Relaxed structures: La2Ni2Au

Films of La2Ni2Au were cut with (100) or (110) faces. Each has the bulk's composition, and bare surfaces. Indices refer to the conventional cell of the ordered crystal (Cmmm). The in-plane lattice was held at the bulk's, and all atoms relaxed.

The (100) surface of La2Ni2Au (Cmmm), 7.8 Å film, relaxed in r2SCAN:
20
Lattice="3.875 0 0 0 13.9345 0 0 0 18.8809" pbc="T T F"
Au 1.937 0 6.535
La 0 4.929 6.59
La 0 9.005 6.59
Ni 1.937 2.615 6.72
Ni 1.937 11.32 6.72
Au 1.937 6.967 8.207
La 0 1.713 8.449
Ni 1.937 4.234 8.445
Ni 1.937 9.7 8.445
La 0 12.222 8.449
Ni 1.937 2.733 10.436
La 0 5.255 10.432
La 0 8.68 10.432
Ni 1.937 11.202 10.436
Au 1.937 0 10.674
Ni 1.937 4.353 12.161
Ni 1.937 9.582 12.161
La 0 2.038 12.291
Au 1.937 6.967 12.346
La 0 11.896 12.291

The (100) surface of La2Ni2Au (Cmmm), 7.8 Å film, relaxed in PBEsol:
20
Lattice="3.8223 0 0 0 13.748 0 0 0 18.8809" pbc="T T F"
Au 1.911 0 6.568
La 0 4.858 6.609
La 0 8.89 6.609
Ni 1.911 2.595 6.724
Ni 1.911 11.153 6.724
Au 1.911 6.874 8.228
La 0 1.686 8.461
Ni 1.911 4.199 8.466
Ni 1.911 9.549 8.466
La 0 12.062 8.461
Ni 1.911 2.675 10.415
La 0 5.188 10.42
La 0 8.56 10.42
Ni 1.911 11.073 10.415
Au 1.911 0 10.653
Ni 1.911 4.279 12.157
Ni 1.911 9.469 12.157
La 0 2.016 12.272
Au 1.911 6.874 12.313
La 0 11.732 12.272

The (100) surface of La2Ni2Au (Cmmm), 7.8 Å film, relaxed in r2SCAN+rVV10:
20
Lattice="3.8528 0 0 0 13.8539 0 0 0 18.8809" pbc="T T F"
Au 1.926 0 6.544
La 0 4.898 6.584
La 0 8.955 6.584
Ni 1.926 2.604 6.722
Ni 1.926 11.25 6.722
Au 1.926 6.927 8.216
La 0 1.699 8.459
Ni 1.926 4.215 8.452
Ni 1.926 9.639 8.452
La 0 12.155 8.459
Ni 1.926 2.712 10.429
La 0 5.228 10.422
La 0 8.626 10.422
Ni 1.926 11.142 10.429
Au 1.926 0 10.665
Ni 1.926 4.323 12.159
Ni 1.926 9.531 12.159
La 0 2.029 12.297
Au 1.926 6.927 12.337
La 0 11.825 12.297

The (110) surface of La2Ni2Au (Cmmm), 11.3 Å film, relaxed in r2SCAN:
15
Lattice="3.875 0 0 0 7.2445 0 0 0 23.3267" pbc="T T F"
La 0 1.78 6.645
Ni 1.937 4.234 7.291
Au 1.937 6.763 7.847
Ni 1.937 2.166 8.492
La 0 4.475 9.205
La 0 0.698 10.29
Ni 1.937 2.943 10.893
Au 1.937 5.61 11.663
Ni 1.937 1.032 12.434
La 0 3.278 13.036
La 0 6.745 14.122
Ni 1.937 1.81 14.835
Au 1.937 4.457 15.48
Ni 1.937 6.986 16.036
La 0 2.196 16.681

The (110) surface of La2Ni2Au (Cmmm), 11.3 Å film, relaxed in PBEsol:
15
Lattice="3.8223 0 0 0 7.1481 0 0 0 23.3267" pbc="T T F"
La 0 1.771 6.697
Ni 1.911 4.152 7.315
Au 1.911 6.668 7.879
Ni 1.911 2.115 8.561
La 0 4.42 9.244
La 0 0.678 10.3
Ni 1.911 2.93 10.911
Au 1.911 5.535 11.663
Ni 1.911 0.992 12.416
La 0 3.244 13.026
La 0 6.651 14.083
Ni 1.911 1.808 14.766
Au 1.911 4.403 15.448
Ni 1.911 6.918 16.012
La 0 2.152 16.63

The (110) surface of La2Ni2Au (Cmmm), 11.3 Å film, relaxed in r2SCAN+rVV10:
15
Lattice="3.8528 0 0 0 7.2026 0 0 0 23.3267" pbc="T T F"
La 0 1.773 6.654
Ni 1.926 4.204 7.295
Au 1.926 6.723 7.868
Ni 1.926 2.152 8.516
La 0 4.451 9.22
La 0 0.685 10.293
Ni 1.926 2.933 10.899
Au 1.926 5.578 11.663
Ni 1.926 1.02 12.427
La 0 3.267 13.034
La 0 6.704 14.107
Ni 1.926 1.801 14.81
Au 1.926 4.432 15.459
Ni 1.926 6.951 16.032
La 0 2.18 16.673
